Relaxed structures: La3InN

In La3InN, a fraction x of the La atoms was replaced by Y. Every composition used one cell of 5 atoms with 3 of these sites, and the atoms and the lattice relaxed.

La3InN (Pm-3m), relaxed in LDA (Quantum ESPRESSO):
{"group": "Pm-3m", "cell": {"a": 5.021}, "sites": [["In", "1a", 0, 0, 0], ["La", "3c", 0, 0.5, 0.5], ["N", "1b", 0.5, 0.5, 0.5]]}

La2YInN (P4/mmm), relaxed in LDA (Quantum ESPRESSO):
{"group": "P4/mmm", "cell": {"a": 5.019, "c": 4.756}, "sites": [["In", "1a", 0, 0, 0], ["La", "2e", 0, 0.5, 0.5], ["N", "1d", 0.5, 0.5, 0.5], ["Y", "1c", 0.5, 0.5, 0]]}

La2YInN (P4/mmm), relaxed in r2SCAN (VASP):
{"group": "P4/mmm", "cell": {"a": 5.127, "c": 4.871}, "sites": [["In", "1a", 0, 0, 0], ["La", "2e", 0, 0.5, 0.5], ["N", "1d", 0.5, 0.5, 0.5], ["Y", "1c", 0.5, 0.5, 0]]}

LaY2InN (P4/mmm), relaxed in LDA (Quantum ESPRESSO):
{"group": "P4/mmm", "cell": {"a": 4.76, "c": 4.969}, "sites": [["In", "1a", 0, 0, 0], ["La", "1c", 0.5, 0.5, 0], ["N", "1d", 0.5, 0.5, 0.5], ["Y", "2e", 0, 0.5, 0.5]]}

LaY2InN (P4/mmm), relaxed in r2SCAN (VASP):
{"group": "P4/mmm", "cell": {"a": 4.864, "c": 5.068}, "sites": [["In", "1a", 0, 0, 0], ["La", "1c", 0.5, 0.5, 0], ["N", "1d", 0.5, 0.5, 0.5], ["Y", "2e", 0, 0.5, 0.5]]}

Y3InN (Pm-3m), relaxed in PBEsol (VASP):
{"group": "Pm-3m", "cell": {"a": 4.759}, "sites": [["In", "1a", 0, 0, 0], ["N", "1b", 0.5, 0.5, 0.5], ["Y", "3c", 0, 0.5, 0.5]]}

Y3InN (Pm-3m), relaxed in LDA (Quantum ESPRESSO):
{"group": "Pm-3m", "cell": {"a": 4.712}, "sites": [["In", "1a", 0, 0, 0], ["N", "1b", 0.5, 0.5, 0.5], ["Y", "3c", 0, 0.5, 0.5]]}
